Relaxed structures: Ga3AlN3P

In Ga3AlN3P, every P atom was replaced by As or Sb. Each began in the structure of Ga3AlN3P, and the atoms and the lattice relaxed within its symmetry.

Ga3AlN3P (P3m1), relaxed in r2SCAN (our DFT code):
{"group": "P3m1", "cell": {"a": 3.329, "c": 11.038}, "sites": [["Al", "1a", 0, 0, 0.2846], ["Ga", "1a", 0, 0, 0.7405], ["Ga", "1c", "2/3", "1/3", 0.5103], ["Ga", "1c", "2/3", "1/3", 0.9716], ["N", "1a", 0, 0, 0.4554], ["N", "1a", 0, 0, 0.9172], ["N", "1c", "2/3", "1/3", 0.6866], ["P", "1c", "2/3", "1/3", 0.1837]]}

Ga3AlN3P (P3m1), relaxed in SG4 (VASP):
{"group": "P3m1", "cell": {"a": 3.31, "c": 11.064}, "sites": [["Al", "1a", 0, 0, 0.2864], ["Ga", "1a", 0, 0, 0.7403], ["Ga", "1c", "2/3", "1/3", 0.5107], ["Ga", "1c", "2/3", "1/3", 0.9704], ["N", "1a", 0, 0, 0.4565], ["N", "1a", 0, 0, 0.9169], ["N", "1c", "2/3", "1/3", 0.6867], ["P", "1c", "2/3", "1/3", 0.182]]}

Ga3AlN3P (P3m1), relaxed in optB86b-vdW (VASP):
{"group": "P3m1", "cell": {"a": 3.339, "c": 11.119}, "sites": [["Al", "1a", 0, 0, 0.2851], ["Ga", "1a", 0, 0, 0.7406], ["Ga", "1c", "2/3", "1/3", 0.5104], ["Ga", "1c", "2/3", "1/3", 0.9715], ["N", "1a", 0, 0, 0.4552], ["N", "1a", 0, 0, 0.9173], ["N", "1c", "2/3", "1/3", 0.6866], ["P", "1c", "2/3", "1/3", 0.1833]]}

Ga3AlN3P (P3m1), relaxed in LAK (VASP):
{"group": "P3m1", "cell": {"a": 3.367, "c": 11.111}, "sites": [["Al", "1a", 0, 0, 0.2832], ["Ga", "1a", 0, 0, 0.7403], ["Ga", "1c", "2/3", "1/3", 0.509], ["Ga", "1c", "2/3", "1/3", 0.974], ["N", "1a", 0, 0, 0.4534], ["N", "1a", 0, 0, 0.9179], ["N", "1c", "2/3", "1/3", 0.6859], ["P", "1c", "2/3", "1/3", 0.1863]]}

Ga3AlN3P (P3m1), relaxed in HSE06 (our DFT code):
{"group": "P3m1", "cell": {"a": 3.329, "c": 11.021}, "sites": [["Al", "1a", 0, 0, 0.2846], ["Ga", "1a", 0, 0, 0.7403], ["Ga", "1c", "2/3", "1/3", 0.51], ["Ga", "1c", "2/3", "1/3", 0.9715], ["N", "1a", 0, 0, 0.4557], ["N", "1a", 0, 0, 0.9172], ["N", "1c", "2/3", "1/3", 0.6866], ["P", "1c", "2/3", "1/3", 0.1842]]}

Ga3AlN3P (P3m1), relaxed in LDA (CP2K):
{"group": "P3m1", "cell": {"a": 3.3, "c": 11.002}, "sites": [["Al", "1a", 0, 0, 0.2852], ["Ga", "1a", 0, 0, 0.7406], ["Ga", "1c", "2/3", "1/3", 0.51], ["Ga", "1c", "2/3", "1/3", 0.9718], ["N", "1a", 0, 0, 0.455], ["N", "1a", 0, 0, 0.9175], ["N", "1c", "2/3", "1/3", 0.6865], ["P", "1c", "2/3", "1/3", 0.1834]]}

Ga3AlN3As (P3m1), relaxed in r2SCAN (our DFT code):
{"group": "P3m1", "cell": {"a": 3.351, "c": 11.245}, "sites": [["Al", "1a", 0, 0, 0.2931], ["As", "1c", "2/3", "1/3", 0.1815], ["Ga", "1a", 0, 0, 0.7386], ["Ga", "1c", "2/3", "1/3", 0.5133], ["Ga", "1c", "2/3", "1/3", 0.964], ["N", "1a", 0, 0, 0.4599], ["N", "1a", 0, 0, 0.9129], ["N", "1c", "2/3", "1/3", 0.6866]]}

Ga3AlN3As (P3m1), relaxed in PBEsol (our DFT code):
{"group": "P3m1", "cell": {"a": 3.329, "c": 11.352}, "sites": [["Al", "1a", 0, 0, 0.2962], ["As", "1c", "2/3", "1/3", 0.1795], ["Ga", "1a", 0, 0, 0.7383], ["Ga", "1c", "2/3", "1/3", 0.5144], ["Ga", "1c", "2/3", "1/3", 0.9618], ["N", "1a", 0, 0, 0.4615], ["N", "1a", 0, 0, 0.9117], ["N", "1c", "2/3", "1/3", 0.6866]]}

Ga3AlN3As (P3m1), relaxed in optB86b-vdW (VASP):
{"group": "P3m1", "cell": {"a": 3.357, "c": 11.386}, "sites": [["Al", "1a", 0, 0, 0.2954], ["As", "1c", "2/3", "1/3", 0.1806], ["Ga", "1a", 0, 0, 0.7384], ["Ga", "1c", "2/3", "1/3", 0.514], ["Ga", "1c", "2/3", "1/3", 0.9625], ["N", "1a", 0, 0, 0.4606], ["N", "1a", 0, 0, 0.9121], ["N", "1c", "2/3", "1/3", 0.6864]]}

Ga3AlN3As (P3m1), relaxed in HSE06 (our DFT code):
{"group": "P3m1", "cell": {"a": 3.352, "c": 11.219}, "sites": [["Al", "1a", 0, 0, 0.2929], ["As", "1c", "2/3", "1/3", 0.182], ["Ga", "1a", 0, 0, 0.7384], ["Ga", "1c", "2/3", "1/3", 0.5128], ["Ga", "1c", "2/3", "1/3", 0.9641], ["N", "1a", 0, 0, 0.4602], ["N", "1a", 0, 0, 0.9129], ["N", "1c", "2/3", "1/3", 0.6866]]}

Ga3AlN3Sb (P3m1), unstable to distortion according to a learned potential, relaxed in r2SCAN (our DFT code):
{"group": "P3m1", "cell": {"a": 3.158, "c": 14.18}, "sites": [["Al", "1a", 0, 0, 0.3702], ["Ga", "1a", 0, 0, 0.7349], ["Ga", "1c", "2/3", "1/3", 0.5513], ["Ga", "1c", "2/3", "1/3", 0.9203], ["N", "1a", 0, 0, 0.5039], ["N", "1a", 0, 0, 0.8715], ["N", "1c", "2/3", "1/3", 0.6879], ["Sb", "1c", "2/3", "1/3", 0.11]]}

Ga3AlN3Sb (P3m1), unstable to distortion according to a learned potential, relaxed in PBEsol (our DFT code):
{"group": "P3m1", "cell": {"a": 3.153, "c": 13.783}, "sites": [["Al", "1a", 0, 0, 0.3595], ["Ga", "1a", 0, 0, 0.7352], ["Ga", "1c", "2/3", "1/3", 0.5462], ["Ga", "1c", "2/3", "1/3", 0.9261], ["N", "1a", 0, 0, 0.4978], ["N", "1a", 0, 0, 0.8761], ["N", "1c", "2/3", "1/3", 0.6871], ["Sb", "1c", "2/3", "1/3", 0.1219]]}

Ga3AlN3Sb (P3m1), unstable to distortion according to a learned potential, relaxed in SG4 (VASP):
{"group": "P3m1", "cell": {"a": 3.146, "c": 13.621}, "sites": [["Al", "1a", 0, 0, 0.3558], ["Ga", "1a", 0, 0, 0.7351], ["Ga", "1c", "2/3", "1/3", 0.5442], ["Ga", "1c", "2/3", "1/3", 0.928], ["N", "1a", 0, 0, 0.4956], ["N", "1a", 0, 0, 0.8776], ["N", "1c", "2/3", "1/3", 0.6867], ["Sb", "1c", "2/3", "1/3", 0.1269]]}

Ga3AlN3Sb (P3m1), unstable to distortion according to a learned potential, relaxed in optB86b-vdW (VASP):
{"group": "P3m1", "cell": {"a": 3.173, "c": 13.923}, "sites": [["Al", "1a", 0, 0, 0.3613], ["Ga", "1a", 0, 0, 0.7352], ["Ga", "1c", "2/3", "1/3", 0.5471], ["Ga", "1c", "2/3", "1/3", 0.9252], ["N", "1a", 0, 0, 0.4987], ["N", "1a", 0, 0, 0.8752], ["N", "1c", "2/3", "1/3", 0.6873], ["Sb", "1c", "2/3", "1/3", 0.12]]}

Ga3AlN3Sb (P3m1), unstable to distortion according to a learned potential, relaxed in LAK (VASP):
{"group": "P3m1", "cell": {"a": 3.199, "c": 14.787}, "sites": [["Al", "1a", 0, 0, 0.3819], ["Ga", "1a", 0, 0, 0.7344], ["Ga", "1c", "2/3", "1/3", 0.5563], ["Ga", "1c", "2/3", "1/3", 0.9134], ["N", "1a", 0, 0, 0.5104], ["N", "1a", 0, 0, 0.8664], ["N", "1c", "2/3", "1/3", 0.6887], ["Sb", "1c", "2/3", "1/3", 0.0984]]}

Ga3AlN3Sb (P3m1), unstable to distortion according to a learned potential, relaxed in HSE06 (our DFT code):
{"group": "P3m1", "cell": {"a": 3.16, "c": 13.902}, "sites": [["Al", "1a", 0, 0, 0.3638], ["Ga", "1a", 0, 0, 0.735], ["Ga", "1c", "2/3", "1/3", 0.5479], ["Ga", "1c", "2/3", "1/3", 0.9237], ["N", "1a", 0, 0, 0.5], ["N", "1a", 0, 0, 0.8745], ["N", "1c", "2/3", "1/3", 0.6873], ["Sb", "1c", "2/3", "1/3", 0.1178]]}

Ga3AlN3Sb (P3m1), unstable to distortion according to a learned potential, relaxed in LDA (CP2K):
{"group": "P3m1", "cell": {"a": 3.14, "c": 13.761}, "sites": [["Al", "1a", 0, 0, 0.361], ["Ga", "1a", 0, 0, 0.7354], ["Ga", "1c", "2/3", "1/3", 0.5467], ["Ga", "1c", "2/3", "1/3", 0.9259], ["N", "1a", 0, 0, 0.4983], ["N", "1a", 0, 0, 0.8758], ["N", "1c", "2/3", "1/3", 0.6872], ["Sb", "1c", "2/3", "1/3", 0.1199]]}
